Relaxed structures: V6PtNi

In V6PtNi, every Pt atom was replaced by Cu, Rh or Ag. Each began in the structure of V6PtNi, and the atoms and the lattice relaxed within its symmetry.

V6PtNi (Pm-3), relaxed in LDA (VASP):
{"group": "Pm-3", "cell": {"a": 4.649}, "sites": [["Ni", "1a", 0, 0, 0], ["Pt", "1b", 0.5, 0.5, 0.5], ["V", "6f", 0, 0.5, 0.2439]]}

V6PtNi (Pm-3), relaxed in SCAN+rVV10 (VASP):
{"group": "Pm-3", "cell": {"a": 4.684}, "sites": [["Ni", "1a", 0, 0, 0], ["Pt", "1b", 0.5, 0.5, 0.5], ["V", "6f", 0, 0.5, 0.2461]]}

V6PtNi (Pm-3), relaxed in HSE12 (our DFT code):
{"group": "Pm-3", "cell": {"a": 4.685}, "sites": [["Ni", "1a", 0, 0, 0], ["Pt", "1b", 0.5, 0.5, 0.5], ["V", "6f", 0, 0.5, 0.2416]]}

V6PtNi (Pm-3), relaxed in vdW-DF-cx (SIESTA):
{"group": "Pm-3", "cell": {"a": 4.706}, "sites": [["Ni", "1a", 0, 0, 0], ["Pt", "1b", 0.5, 0.5, 0.5], ["V", "6f", 0, 0.5, 0.2448]]}

V6CuNi (Pm-3), relaxed in r2SCAN (our DFT code):
{"group": "Pm-3", "cell": {"a": 4.656}, "sites": [["Cu", "1b", 0.5, 0.5, 0.5], ["Ni", "1a", 0, 0, 0], ["V", "6f", 0, 0.5, 0.2472]]}

V6CuNi (Pm-3), relaxed in PBEsol (our DFT code):
{"group": "Pm-3", "cell": {"a": 4.628}, "sites": [["Cu", "1b", 0.5, 0.5, 0.5], ["Ni", "1a", 0, 0, 0], ["V", "6f", 0, 0.5, 0.2467]]}

V6CuNi (Pm-3), relaxed in r2SCAN+SOC (our DFT code):
{"group": "Pm-3", "cell": {"a": 4.656}, "sites": [["Cu", "1b", 0.5, 0.5, 0.5], ["Ni", "1a", 0, 0, 0], ["V", "6f", 0, 0.5, 0.2473]]}

V6CuNi (Pm-3), relaxed in HSE12 (our DFT code):
{"group": "Pm-3", "cell": {"a": 4.631}, "sites": [["Cu", "1b", 0.5, 0.5, 0.5], ["Ni", "1a", 0, 0, 0], ["V", "6f", 0, 0.5, 0.2471]]}

V6CuNi (Pm-3), relaxed in HSE06 (our DFT code):
{"group": "Pm-3", "cell": {"a": 4.64}, "sites": [["Cu", "1b", 0.5, 0.5, 0.5], ["Ni", "1a", 0, 0, 0], ["V", "6f", 0, 0.5, 0.2472]]}

V6RhNi (Pm-3), relaxed in LDA (VASP):
{"group": "Pm-3", "cell": {"a": 4.626}, "sites": [["Ni", "1a", 0, 0, 0], ["Rh", "1b", 0.5, 0.5, 0.5], ["V", "6f", 0, 0.5, 0.2462]]}

V6RhNi (Pm-3), relaxed in SCAN+rVV10 (VASP):
{"group": "Pm-3", "cell": {"a": 4.671}, "sites": [["Ni", "1a", 0, 0, 0], ["Rh", "1b", 0.5, 0.5, 0.5], ["V", "6f", 0, 0.5, 0.2465]]}

V6RhNi (Pm-3), relaxed in r2SCAN+SOC (our DFT code):
{"group": "Pm-3", "cell": {"a": 4.694}, "sites": [["Ni", "1a", 0, 0, 0], ["Rh", "1b", 0.5, 0.5, 0.5], ["V", "6f", 0, 0.5, 0.2466]]}

V6RhNi (Pm-3), relaxed in vdW-DF-cx (SIESTA):
{"group": "Pm-3", "cell": {"a": 4.686}, "sites": [["Ni", "1a", 0, 0, 0], ["Rh", "1b", 0.5, 0.5, 0.5], ["V", "6f", 0, 0.5, 0.2469]]}

V6AgNi (Pm-3), relaxed in PBEsol (our DFT code):
{"group": "Pm-3", "cell": {"a": 4.711}, "sites": [["Ag", "1b", 0.5, 0.5, 0.5], ["Ni", "1a", 0, 0, 0], ["V", "6f", 0, 0.5, 0.2392]]}

V6AgNi (Pm-3), relaxed in LDA (VASP):
{"group": "Pm-3", "cell": {"a": 4.667}, "sites": [["Ag", "1b", 0.5, 0.5, 0.5], ["Ni", "1a", 0, 0, 0], ["V", "6f", 0, 0.5, 0.2386]]}

V6AgNi (Pm-3), relaxed in r2SCAN+SOC (our DFT code):
{"group": "Pm-3", "cell": {"a": 4.742}, "sites": [["Ag", "1b", 0.5, 0.5, 0.5], ["Ni", "1a", 0, 0, 0], ["V", "6f", 0, 0.5, 0.24]]}

V6AgNi (Pm-3), relaxed in HSE12 (our DFT code):
{"group": "Pm-3", "cell": {"a": 4.718}, "sites": [["Ag", "1b", 0.5, 0.5, 0.5], ["Ni", "1a", 0, 0, 0], ["V", "6f", 0, 0.5, 0.2386]]}

V6AgNi (Pm-3), relaxed in HSE06 (our DFT code):
{"group": "Pm-3", "cell": {"a": 4.726}, "sites": [["Ag", "1b", 0.5, 0.5, 0.5], ["Ni", "1a", 0, 0, 0], ["V", "6f", 0, 0.5, 0.239]]}
